BaCo2Bi2O8 (R-3)

The starting structure is that of BaNi2As2O8 (R-3), with Ni replaced by Co, and As replaced by Bi.

Method
VASP relaxed the atoms and the lattice in PBE+U, with PBE PAW potentials (O, Co, Ba_sv_GW, Bi), a 520 eV cutoff, Gaussian smearing of 0.05 eV, U = 3.32 eV on Co d and 5×5×5 k-points along the computed cell's own vectors. r2SCAN was run once at that geometry, with no U, from the same starting spins. The spins are collinear and spin–orbit coupling is left out, so no moment has an orbital part. An atom's moment is the part within a sphere round it, so the atoms' moments needn't add up to the cell's. In a test, such moments on V to Ni lay typically 0.2 to 0.4 μB from measured ordered moments. In a test, a search of spin orders like the one below ended with antiparallel spins for three in four known antiferromagnets, and with parallel ones for seven in eight ferromagnets.

Computing times, on virtual CPUs of a shared Intel Xeon server
Method | k-points | Work | Runs | Total CPU time
PBE+U (VASP) | 5×5×5 | 1 cell of 13 atoms, relaxed | 20 | 4.4 h
r2SCAN (VASP) | 5×5×5 | 1 cell of 13 atoms, fixed geometry | 1 | 21 min
A total includes any relaxation, mostly from another method's geometry, and further runs for band edges, spin states, other properties or references, whose cells and meshes can differ.

In a metal, r2SCAN tends to overstate moments. The PBE+U formation energy is against the pure elements, each relaxed by the same method but with no U on Co. It includes the fitted corrections of Wang et al. (2021) that the Materials Project uses: −0.687 eV for each O and −1.638 eV for each Co. In a test on known compounds, such values lay typically 0.05 eV per atom from measured enthalpies, and over 0.18 in one case of ten. It doesn't show whether the crystal is stable against other compounds.

Structure
The crystal is trigonal (R-3). Its 13-atom cell in extended XYZ format, in Å:
13
Lattice="2.6669 4.6193 0 -2.6669 4.6193 0 0 -3.0795 8.3584" pbc="T T T"
O 0 0 3.832
O 0 6.159 4.526
O 1.638 3.246 7.188
O -0.963 4.415 7.188
O -0.675 1.578 7.188
O -1.638 2.913 1.171
O 0.963 1.744 1.171
O 0.675 4.581 1.171
Co 0 6.159 0.05
Co 0 0 8.308
Ba 0 3.08 4.179
Bi 0 6.159 6.543
Bi 0 0 1.815

Spin moments in μB, in the same order of atoms:
PBE+U: 0.00 0.00 0.00 0.00 0.00 0.00 0.00 0.00 2.66 −2.66 0.00 0.00 0.00
r2SCAN: 0.00 0.00 0.00 0.00 0.00 0.00 0.00 0.00 2.70 −2.70 0.00 0.00 0.00

Results
Net spin moment of the 13-atom cell: PBE+U gives 0.00 μB, r2SCAN gives 0.00 μB
Formation energy: PBE+U gives −1.523 eV/atom
Volume: PBE+U gives 15.84 Å³ per atom

In PBE+U the state given has antiparallel spins that cancel, and no gap or one of under 0.1 eV. Its spins started with sizes of 4 μB on Co. The crystal was first relaxed from a start with parallel spins, and two other patterns of signs were then tried at that geometry. The lower lay 20 meV per atom of Co below the first state, so it was relaxed in its turn and is the one given. The first had parallel spins, with a net moment of 5.93 μB for this cell. An order that wasn't tried may lie lower. The relaxation kept the symmetry of the atoms and their starting spins. Any distortions of under 0.02 Å were then averaged out.